Magnetic moments of Ca2Co6As5 (I4/mmm)

The starting structure is that of Ca2Cu6P5 (I4/mmm), with Cu replaced by Co, and P replaced by As.

Method
VASP relaxed the atoms and the lattice in PBE, with PBE PAW potentials (Ca_pv, Co, As), a 520 eV cutoff, Gaussian smearing of 0.1 eV and 7×7×7 k-points along the computed cell's own vectors. The spins are collinear and spin–orbit coupling is left out, so no moment has an orbital part. An atom's moment is the part within a sphere round it, so the atoms' moments needn't add up to the cell's. In a test, such moments on V to Ni lay typically 0.2 to 0.4 μB from measured ordered moments. In a test, a search of spin orders like the one below ended with antiparallel spins for three in four known antiferromagnets, and with parallel ones for seven in eight ferromagnets.

Computing times, on virtual CPUs of a shared Intel Xeon server
Method | k-points | Work | Runs | Total CPU time
PBE (VASP) | 7×7×7 | 1 cell of 13 atoms, relaxed | 6 | 3.1 h
A total includes any relaxation, mostly from another method's geometry, and further runs for band edges, spin states, other properties or references, whose cells and meshes can differ.

The PBE formation energy is against the pure elements, each relaxed by the same method, and has no fitted corrections. In a test on known compounds, such values lay typically 0.05 eV per atom from measured enthalpies, and over 0.18 in one case of ten. It doesn't show whether the crystal is stable against other compounds.

Results
Net spin moment of the 13-atom cell: PBE gives 0.99 μB
Formation energy: PBE gives −0.491 eV/atom
Volume: PBE gives 15.63 Å³ per atom

In PBE the state given has parallel spins, and no gap or one of under 0.1 eV. Its spins started with sizes of 2.5 μB on Co. The crystal was first relaxed from a start with parallel spins, and two other patterns of signs were then tried at that geometry. The first state is the one given. The nearest other had antiparallel spins that cancel, and lay within 1 meV per atom of Co of it, above or below. So small a difference leaves the true order open. The relaxation kept the symmetry of the atoms and their starting spins. Any distortions of under 0.02 Å were then averaged out.

Structure
The crystal is tetragonal (I4/mmm). Its 13-atom cell in POSCAR format:
Ca2Co6As5
1.0
0 -3.9128 0
-3.9128 0 0
1.9564 -1.9564 -13.2706
Ca Co As
2 6 5
Direct
0.6498 0.3502 0.7004
0.3502 0.6498 0.2996
0.75 0.75 0.5
0.9495 0.5505 0.1011
0.4495 0.0505 0.1011
0.0505 0.4495 0.8989
0.5505 0.9495 0.8989
0.25 0.25 0.5
0.7964 0.2036 0.4071
0.5 0.5 0
0.2036 0.7964 0.5929
0.903 0.097 0.1939
0.097 0.903 0.8061

Spin moments in μB, in the same order of atoms:
PBE: 0.00 0.00 0.51 0.00 0.00 0.00 0.00 0.51 0.00 0.00 0.00 0.00 0.00